Relaxed structures: GaAl4Sb5

In GaAl4Sb5, one Sb atom in 20 (site 3 of 5) was replaced by Si or Se. All runs used one cell of 40 atoms, in which the atoms and the lattice relaxed.

Si substituting for Sb (site 3 of 5) in GaAl4Sb5 (R3m), 1 in 20, relaxed in PBEsol (VASP):
{"group": "R3m", "cell": {"a": 8.661, "c": 53.241}, "sites": [["Al", "3a", 0, 0, 0.196], ["Al", "3a", 0, 0, 0.4011], ["Al", "3a", 0, 0, 0.8008], ["Al", "3a", 0, 0, 0.9993], ["Al", "9b", 0.0009, 0.5004, 0.9998], ["Al", "9b", 0.0234, 0.5117, 0.8016], ["Al", "9b", 0.1673, 0.3347, 0.7335], ["Al", "9b", 0.1676, 0.3353, 0.533], ["Ga", "3a", 0, 0, 0.5995], ["Ga", "9b", 0.1672, 0.3345, 0.9324], ["Sb", "3a", 0, 0, 0.3508], ["Sb", "3a", 0, 0, 0.55], ["Sb", "3a", 0, 0, 0.7505], ["Sb", "3a", 0, 0, 0.9492], ["Sb", "9b", 0.0005, 0.5002, 0.9498], ["Sb", "9b", 0.0012, 0.5006, 0.7512], ["Sb", "9b", 0.0045, 0.5022, 0.1498], ["Sb", "9b", 0.1669, 0.3338, 0.6834], ["Sb", "9b", 0.1692, 0.3385, 0.883], ["Si", "3a", 0, 0, 0.1502]]}

Se substituting for Sb (site 3 of 5) in GaAl4Sb5 (R3m), 1 in 20, relaxed in PBEsol (VASP):
{"group": "R3m", "cell": {"a": 8.718, "c": 52.938}, "sites": [["Al", "3a", 0, 0, 0.1987], ["Al", "3a", 0, 0, 0.4017], ["Al", "3a", 0, 0, 0.7999], ["Al", "3a", 0, 0, 0.9986], ["Al", "9b", 0.0008, 0.5004, 0.2006], ["Al", "9b", 0.0018, 0.5009, 0.9999], ["Al", "9b", 0.0041, 0.502, 0.8009], ["Al", "9b", 0.1669, 0.3337, 0.733], ["Ga", "3a", 0, 0, 0.6008], ["Ga", "9b", 0.1681, 0.3363, 0.9332], ["Sb", "3a", 0, 0, 0.3509], ["Sb", "3a", 0, 0, 0.5506], ["Sb", "3a", 0, 0, 0.7496], ["Sb", "3a", 0, 0, 0.9481], ["Sb", "9b", 0.0008, 0.5004, 0.9495], ["Sb", "9b", 0.0038, 0.5019, 0.7507], ["Sb", "9b", 0.167, 0.334, 0.4837], ["Sb", "9b", 0.1673, 0.3346, 0.6827], ["Sb", "9b", 0.168, 0.3361, 0.8828], ["Se", "3a", 0, 0, 0.1501]]}
